Relaxed structures: MgWRh2

Films of MgWRh2 with (110) faces were cut to different thicknesses. Each has the bulk's composition, and bare surfaces. The in-plane lattice was held at the bulk's, and all atoms relaxed.

MgWRh2 (P4/mmm), relaxed in r2SCAN (our DFT code):
{"group": "P4/mmm", "cell": {"a": 2.862, "c": 7.2}, "sites": [["Mg", "1a", 0, 0, 0], ["Rh", "2h", 0.5, 0.5, 0.2547], ["W", "1b", 0, 0, 0.5]]}

MgWRh2 (P4/mmm), relaxed in LDA (our DFT code):
{"group": "P4/mmm", "cell": {"a": 2.824, "c": 7.141}, "sites": [["Mg", "1a", 0, 0, 0], ["Rh", "2h", 0.5, 0.5, 0.2542], ["W", "1b", 0, 0, 0.5]]}

MgWRh2 (P4/mmm), relaxed in r2SCAN+SOC (our DFT code):
{"group": "P4/mmm", "cell": {"a": 2.864, "c": 7.195}, "sites": [["Mg", "1a", 0, 0, 0], ["Rh", "2h", 0.5, 0.5, 0.2548], ["W", "1b", 0, 0, 0.5]]}

The (110) surface of MgWRh2 (P4/mmm), 4.0 Å film, relaxed in r2SCAN (our DFT code):
8
Lattice="7.2048 0 0 0 4.047 0 0 0 15.0188" pbc="T T F"
Mg 0 2.023 6.389
Rh 1.927 0 6.509
Rh 5.277 0 6.509
W 3.602 2.023 6.65
W 3.602 0 8.369
Rh 1.927 2.023 8.509
Rh 5.277 2.023 8.509
Mg 0 0 8.63

The (110) surface of MgWRh2 (P4/mmm), 4.0 Å film, relaxed in PBEsol (GPAW):
8
Lattice="7.2331 0 0 0 4.0299 0 0 0 15.0188" pbc="T T F"
Mg 0 2.015 6.377
Rh 1.93 0 6.516
Rh 5.303 0 6.516
W 3.617 2.015 6.649
W 3.617 0 8.37
Rh 1.93 2.015 8.503
Rh 5.303 2.015 8.503
Mg 0 0 8.642

The (110) surface of MgWRh2 (P4/mmm), 4.0 Å film, relaxed in LDA (our DFT code):
8
Lattice="7.1432 0 0 0 3.9933 0 0 0 15.0188" pbc="T T F"
Mg 0 1.997 6.377
Rh 1.893 0 6.536
Rh 5.25 0 6.536
W 3.572 1.997 6.65
W 3.572 0 8.369
Rh 1.893 1.997 8.483
Rh 5.25 1.997 8.483
Mg 0 0 8.642

The (110) surface of MgWRh2 (P4/mmm), 4.0 Å film, relaxed in r2SCAN+SOC (our DFT code):
8
Lattice="7.1963 0 0 0 4.0499 0 0 0 15.0188" pbc="T T F"
Mg 0 2.025 6.388
Rh 1.928 0 6.51
Rh 5.268 0 6.51
W 3.598 2.025 6.644
W 3.598 0 8.375
Rh 1.928 2.025 8.509
Rh 5.268 2.025 8.509
Mg 0 0 8.631

The (110) surface of MgWRh2 (P4/mmm), 6.1 Å film, relaxed in r2SCAN (our DFT code):
12
Lattice="7.2048 0 0 0 4.047 0 0 0 17.0375" pbc="T T F"
Mg 0 2.023 6.201
Rh 2.025 0 6.448
Rh 5.18 0 6.448
W 3.602 2.023 6.741
Mg 0 0 8.519
W 3.602 0 8.519
Rh 1.743 2.023 8.519
Rh 5.462 2.023 8.519
W 3.602 2.023 10.296
Rh 2.025 0 10.589
Rh 5.18 0 10.589
Mg 0 2.023 10.836

The (110) surface of MgWRh2 (P4/mmm), 6.1 Å film, relaxed in PBEsol (GPAW):
12
Lattice="7.2331 0 0 0 4.0299 0 0 0 17.0375" pbc="T T F"
Mg 0 2.015 6.198
Rh 2.029 0 6.456
Rh 5.204 0 6.456
W 3.617 2.015 6.737
Mg 0 0 8.519
W 3.617 0 8.519
Rh 1.766 2.015 8.519
Rh 5.467 2.015 8.519
W 3.617 2.015 10.301
Rh 2.029 0 10.581
Rh 5.204 0 10.581
Mg 0 2.015 10.839

The (110) surface of MgWRh2 (P4/mmm), 6.1 Å film, relaxed in LDA (our DFT code):
12
Lattice="7.1432 0 0 0 3.9933 0 0 0 17.0375" pbc="T T F"
Mg 0 1.997 6.216
Rh 1.989 0 6.485
Rh 5.154 0 6.485
W 3.572 1.997 6.744
Mg 0 0 8.519
W 3.572 0 8.519
Rh 1.737 1.997 8.519
Rh 5.406 1.997 8.519
W 3.572 1.997 10.294
Rh 1.989 0 10.553
Rh 5.154 0 10.553
Mg 0 1.997 10.822

The (110) surface of MgWRh2 (P4/mmm), 6.1 Å film, relaxed in r2SCAN+SOC (our DFT code):
12
Lattice="7.1963 0 0 0 4.0499 0 0 0 17.0375" pbc="T T F"
Mg 0 2.025 6.2
Rh 2.021 0 6.448
Rh 5.175 0 6.448
W 3.598 2.025 6.739
Mg 0 0 8.519
W 3.598 0 8.519
Rh 1.74 2.025 8.519
Rh 5.457 2.025 8.519
W 3.598 2.025 10.298
Rh 2.021 0 10.589
Rh 5.175 0 10.589
Mg 0 2.025 10.838

The (110) surface of MgWRh2 (P4/mmm), 8.1 Å film, relaxed in r2SCAN (our DFT code):
16
Lattice="7.2048 0 0 0 4.047 0 0 0 19.0563" pbc="T T F"
Mg 0 2.023 6.168
Rh 2.09 0 6.45
Rh 5.115 0 6.45
W 3.602 2.023 6.839
Mg 0 0 8.338
Rh 1.712 2.023 8.498
Rh 5.493 2.023 8.498
W 3.602 0 8.654
W 3.602 2.023 10.403
Rh 1.712 0 10.558
Rh 5.493 0 10.558
Mg 0 2.023 10.718
W 3.602 0 12.218
Rh 2.09 2.023 12.606
Rh 5.115 2.023 12.606
Mg 0 0 12.889

The (110) surface of MgWRh2 (P4/mmm), 8.1 Å film, relaxed in PBEsol (GPAW):
16
Lattice="7.2331 0 0 0 4.0299 0 0 0 19.0563" pbc="T T F"
Mg 0 2.015 6.162
Rh 2.09 0 6.459
Rh 5.143 0 6.459
W 3.617 2.015 6.829
Mg 0 0 8.343
Rh 1.737 2.015 8.505
Rh 5.496 2.015 8.505
W 3.617 0 8.646
W 3.617 2.015 10.41
Rh 1.737 0 10.551
Rh 5.496 0 10.551
Mg 0 2.015 10.714
W 3.617 0 12.227
Rh 2.09 2.015 12.597
Rh 5.143 2.015 12.597
Mg 0 0 12.894

The (110) surface of MgWRh2 (P4/mmm), 8.1 Å film, relaxed in LDA (our DFT code):
16
Lattice="7.1432 0 0 0 3.9933 0 0 0 19.0563" pbc="T T F"
Mg 0 1.997 6.194
Rh 2.052 0 6.494
Rh 5.091 0 6.494
W 3.572 1.997 6.846
Mg 0 0 8.356
Rh 1.706 1.997 8.513
Rh 5.438 1.997 8.513
W 3.572 0 8.653
W 3.572 1.997 10.403
Rh 1.706 0 10.543
Rh 5.438 0 10.543
Mg 0 1.997 10.7
W 3.572 0 12.21
Rh 2.052 1.997 12.563
Rh 5.091 1.997 12.563
Mg 0 0 12.862

The (110) surface of MgWRh2 (P4/mmm), 8.1 Å film, relaxed in r2SCAN+SOC (our DFT code):
16
Lattice="7.1963 0 0 0 4.0499 0 0 0 19.0563" pbc="T T F"
Mg 0 2.025 6.165
Rh 2.087 0 6.449
Rh 5.109 0 6.449
W 3.598 2.025 6.836
Mg 0 0 8.337
Rh 1.71 2.025 8.498
Rh 5.487 2.025 8.498
W 3.598 0 8.654
W 3.598 2.025 10.402
Rh 1.71 0 10.559
Rh 5.487 0 10.559
Mg 0 2.025 10.72
W 3.598 0 12.221
Rh 2.087 2.025 12.607
Rh 5.109 2.025 12.607
Mg 0 0 12.892

The (110) surface of MgWRh2 (P4/mmm), 10.1 Å film, relaxed in r2SCAN (our DFT code):
20
Lattice="7.2048 0 0 0 4.047 0 0 0 21.0751" pbc="T T F"
Mg 0 2.023 6.16
Rh 2.078 0 6.461
Rh 5.127 0 6.461
W 3.602 2.023 6.822
Mg 0 0 8.32
Rh 1.758 2.023 8.499
Rh 5.446 2.023 8.499
W 3.602 0 8.668
Rh 1.731 0 10.538
Rh 5.474 0 10.538
Mg 0 2.023 10.538
W 3.602 2.023 10.538
W 3.602 0 12.407
Rh 1.758 2.023 12.576
Rh 5.446 2.023 12.576
Mg 0 0 12.755
W 3.602 2.023 14.253
Rh 2.078 0 14.614
Rh 5.127 0 14.614
Mg 0 2.023 14.915

The (110) surface of MgWRh2 (P4/mmm), 10.1 Å film, relaxed in PBEsol (GPAW):
20
Lattice="7.2331 0 0 0 4.0299 0 0 0 21.0751" pbc="T T F"
Mg 0 2.015 6.162
Rh 2.078 0 6.474
Rh 5.155 0 6.474
W 3.617 2.015 6.817
Mg 0 0 8.329
Rh 1.781 2.015 8.51
Rh 5.452 2.015 8.51
W 3.617 0 8.662
Rh 1.756 0 10.538
Rh 5.477 0 10.538
Mg 0 2.015 10.538
W 3.617 2.015 10.538
W 3.617 0 12.413
Rh 1.781 2.015 12.565
Rh 5.452 2.015 12.565
Mg 0 0 12.746
W 3.617 2.015 14.259
Rh 2.078 0 14.601
Rh 5.155 0 14.601
Mg 0 2.015 14.913

The (110) surface of MgWRh2 (P4/mmm), 10.1 Å film, relaxed in LDA (our DFT code):
20
Lattice="7.1432 0 0 0 3.9933 0 0 0 21.0751" pbc="T T F"
Mg 0 1.997 6.201
Rh 2.042 0 6.517
Rh 5.101 0 6.517
W 3.572 1.997 6.844
Mg 0 0 8.351
Rh 1.749 1.997 8.526
Rh 5.394 1.997 8.526
W 3.572 0 8.681
Rh 1.72 0 10.538
Rh 5.423 0 10.538
Mg 0 1.997 10.538
W 3.572 1.997 10.538
W 3.572 0 12.394
Rh 1.749 1.997 12.55
Rh 5.394 1.997 12.55
Mg 0 0 12.724
W 3.572 1.997 14.231
Rh 2.042 0 14.558
Rh 5.101 0 14.558
Mg 0 1.997 14.874

The (110) surface of MgWRh2 (P4/mmm), 10.1 Å film, relaxed in r2SCAN+SOC (our DFT code):
20
Lattice="7.1963 0 0 0 4.0499 0 0 0 21.0751" pbc="T T F"
Mg 0 2.025 6.159
Rh 2.076 0 6.46
Rh 5.12 0 6.46
W 3.598 2.025 6.82
Mg 0 0 8.319
Rh 1.755 2.025 8.498
Rh 5.442 2.025 8.498
W 3.598 0 8.67
Rh 1.727 0 10.538
Rh 5.469 0 10.538
Mg 0 2.025 10.538
W 3.598 2.025 10.538
W 3.598 0 12.406
Rh 1.755 2.025 12.577
Rh 5.442 2.025 12.577
Mg 0 0 12.756
W 3.598 2.025 14.256
Rh 2.076 0 14.615
Rh 5.12 0 14.615
Mg 0 2.025 14.916
